Computed properties of CaMgSbI (R-3m)

The starting structure is a calculated one from the Alexandria database (agm005217121).

How was it computed?
We optimised the atoms and lattice with plane-wave HSE06+D3 in VASP, keeping the symmetry. We then ran r2SCAN+rVV10 (VASP) on the result. For comparison we relaxed it with r2SCAN+D3(BJ) (our DFT code) and the machine-learned potential PET-OMat-S+D3(BJ).

Computing times, on virtual CPUs of a shared AMD EPYC server
Method | k-points | One run
HSE06+D3 (VASP) | 3×3×3 | not given
r2SCAN+D3(BJ) (our DFT code) | 6×6×6 | 58 s on 1 CPU
r2SCAN+rVV10 (VASP) | 6×6×6 | not given
mBEEF (VASP) | 6×6×6 | not given
DD-RSH-CAM (VASP) | 3×3×3 | not given
PET-OMat-S+D3(BJ) | n/a | under 1 s on 1 CPU
One run is the wall time to compute the 8-atom cell from scratch, at fixed geometry with those k-points, plus any analysis of its bands, orbitals and charges, which differs between methods. One run of DD-RSH-CAM (VASP) leaves out the run for its permittivity. Semilocal runs correct the energies, forces and stresses of HSE06+D3 (VASP) for a coarse k-mesh, and a single run's time leaves them out.

Spin-orbit coupling is left out of the properties listed below, though the crystal holds I and Sb. The formation energy's elemental references include the I2 molecule. HSE06+D3 (VASP): In tests on layered crystals, this functional mostly had a layer's own lattice within 1%, but put the layers 2 to 3% too far apart. The HSE06+D3 k-mesh is coarse, which can put its gap about 0.1 eV off.

Where are the atoms?
Trigonal, R-3m (No. 166, hexagonal axes), with a = 4.606 Å, c = 43.861 Å
Mg 6c (0, 0, 0.3111)
Ca 6c (0, 0, 0.0866)
Sb 6c (0, 0, 0.3770)
I 6c (0, 0, 0.2081)

Ca has 3 I at 3.15 and 3 Sb at 3.26 Å; Mg has 4 Sb at 2.82 to 2.89 Å.

What does the calculation predict?
Property | Method and value
Band gap (eV) | HSE06+D3 gives 2.09, r2SCAN+D3(BJ) gives 1.86, r2SCAN+rVV10 gives 1.81
Formation energy (eV/atom) | r2SCAN+D3(BJ) gives −1.343, PET-OMat-S+D3(BJ) gives −1.163
Volume per atom (Å³) | HSE06+D3 gives 33.57, r2SCAN+D3(BJ) gives 32.96, PET-OMat-S+D3(BJ) gives 32.26
Bulk modulus (GPa) | PET-OMat-S+D3(BJ) gives 24
Harmonic-mean electron mass (m_e) | r2SCAN+D3(BJ) gives 0.379
Harmonic-mean hole mass (m_e) | r2SCAN+D3(BJ) gives 0.45

In HSE06+D3 the gap is indirect; the valence edge is mainly Sb p. The hybrid DD-RSH-CAM in the program VASP disagrees on the band gap, giving 2.74 eV.

What is known of its stability?
At 0 K, HSE06+D3 finds no imaginary vibration at the zone centre.